Crystal record: Li2MoFe3O8 (Cmc21)

The starting structure is that of Li2WCr3O8 (P63mc), with Cr replaced by Fe, and W replaced by Mo.

VASP relaxed the atoms and the lattice in PBE+U, with PBE PAW potentials (Li_sv, O, Fe_pv, Mo_pv), a 520 eV cutoff, Gaussian smearing of 0.05 eV, U = 5.3 eV on Fe d, U = 4.38 eV on Mo d and 5×5×3 k-points along the computed cell's own vectors. r2SCAN was run once at that geometry, with no U, from the same starting spins. The spins are collinear and spin–orbit coupling is left out, so no moment has an orbital part. An atom's moment is the part within a sphere round it, so the atoms' moments needn't add up to the cell's. In a test, such moments on V to Ni lay typically 0.2 to 0.4 μB from measured ordered moments. In a test, a search of spin orders like the one below ended with antiparallel spins for three in four known antiferromagnets, and with parallel ones for seven in eight ferromagnets.

Computing times, on virtual CPUs of a shared server
Method | k-points | Work | Runs | Total CPU time
PBE+U (VASP) | 5×5×3 | 1 cell of 28 atoms, relaxed | 15 | 8.1 h
r2SCAN (VASP) | 5×5×3 | 1 cell of 28 atoms, fixed geometry | 1 | 90 min
A total includes any relaxation, mostly from another method's geometry, and further runs for band edges, spin states, other properties or references, whose cells and meshes can differ.

The PBE+U formation energy is against the pure elements, each relaxed by the same method but with no U on Fe or Mo. It includes the fitted corrections of Wang et al. (2021) that the Materials Project uses: −0.687 eV for each O, −2.256 eV for each Fe and −3.202 eV for each Mo. In a test on known compounds, such values lay typically 0.05 eV per atom from measured enthalpies, and over 0.18 in one case of ten. It doesn't show whether the crystal is stable against other compounds.

The crystal is orthorhombic, Cmc21 (No. 36), with a = 5.974 Å, b = 10.347 Å, c = 9.696 Å. These and the sites are of the conventional cell, and the computed one has 28 atoms.

Element | Site | Position | Spin moment in PBE+U (μB) | Spin moment in r2SCAN (μB)
Li | 4a | 0, 0.3326, 0.0953 | 0.00 | 0.00
Li | 4a | 0, 0.0015, 0.5111 | 0.00 | 0.00
O | 8b | 0.2495, 0.4118, 0.4095 | 0.00 | 0.00
O | 4a | 0, 0.5177, 0.1533 | 0.18 | 0.19
O | 4a | 0, 0.6640, 0.3923 | 0.10 | 0.10
O | 4a | 0, 0.0041, 0.6979 | 0.08 | 0.08
O | 8b | 0.2794, 0.2383, 0.1537 | 0.01 | 0.00
O | 4a | 0, 0.1695, 0.4036 | 0.13 | 0.15
Fe | 8b | 0.2534, 0.0847, 0.2859 | 4.26 | 4.00
Fe | 4a | 0, 0.1735, 0.7857 | −4.27 | −4.04
Mo | 4a | 0, 0.6650, 0.0121 | −0.89 | −0.59

Net spin moment of the 28-atom cell: PBE+U gives 8.00 μB, r2SCAN gives 8.01 μB
Formation energy: PBE+U gives −1.933 eV/atom
Volume: PBE+U gives 10.70 Å³ per atom

In PBE+U the state given has antiparallel spins that don't cancel, and a gap at the computed k-points. Its spins started with sizes of 5 μB on Fe and 1 μB on Mo. The crystal was first relaxed from a start with parallel spins, and two other patterns of signs were then tried at that geometry. The lower lay 116 meV per atom of Fe or Mo below the first state, so it was relaxed in its turn and is the one given. The first had parallel spins, with a net moment of 32.00 μB for this cell. An order that wasn't tried may lie lower. The relaxation kept the symmetry of the atoms and their starting spins. Any distortions of under 0.02 Å were then averaged out. The crystal started in the space group P63mc and ended in Cmc21. That change may belong to this one state at 0 K, and need not be seen in a sample.